Relaxed structures: Ge3N4

In Ge3N4, one N atom in 16 (site 3 of 4) was replaced by C or O. All runs used one cell of 28 atoms, in which the atoms and the lattice relaxed.

Ge3N4 (P31c), relaxed in PBE (GPAW):
{"group": "P31c", "cell": {"a": 8.33, "c": 6.025}, "sites": [["Ge", "6c", 0.0829, 0.5718, 0.2726], ["Ge", "6c", 0.0856, 0.2535, 0.9765], ["N", "2a", 0, 0, 0.4749], ["N", "2b", "1/3", "2/3", 0.3368], ["N", "6c", 0.0033, 0.3204, 0.2298], ["N", "6c", 0.0446, 0.6567, 0.0006]]}

C substituting for N (site 3 of 4) in Ge3N4 (P31c), 1 in 16, spin-polarized, relaxed in PBE (GPAW):
{"group": "P3", "cell": {"a": 8.413, "c": 5.959}, "sites": [["C", "1a", 0, 0, 0.0279], ["Ge", "3d", 0.0857, 0.5134, 0.7237], ["Ge", "3d", 0.0902, 0.8308, 0.0262], ["Ge", "3d", 0.2564, 0.1695, 0.5251], ["Ge", "3d", 0.5119, 0.0842, 0.2259], ["N", "1a", 0, 0, 0.525], ["N", "1b", "1/3", "2/3", 0.654], ["N", "1c", "2/3", "1/3", 0.162], ["N", "3d", 0.0059, 0.6824, 0.7699], ["N", "3d", 0.0509, 0.3967, 0.0005], ["N", "3d", 0.3237, 0.3204, 0.2732], ["N", "3d", 0.3865, 0.0448, 0.4991]]}

O substituting for N (site 3 of 4) in Ge3N4 (P31c), 1 in 16, spin-polarized, relaxed in PBE (GPAW):
{"group": "P3", "cell": {"a": 8.407, "c": 6.03}, "sites": [["Ge", "3d", 0.0836, 0.5709, 0.2766], ["Ge", "3d", 0.0918, 0.2638, 0.9745], ["Ge", "3d", 0.2528, 0.0861, 0.4754], ["Ge", "3d", 0.5125, 0.4281, 0.7717], ["N", "1a", 0, 0, 0.4753], ["N", "1b", "1/3", "2/3", 0.3389], ["N", "1c", "2/3", "1/3", 0.8362], ["N", "3d", 0.0054, 0.321, 0.2311], ["N", "3d", 0.0466, 0.6526, 0.0006], ["N", "3d", 0.3216, 0.0042, 0.7271], ["N", "3d", 0.3868, 0.3421, 0.5014], ["O", "1a", 0, 0, 0.9744]]}
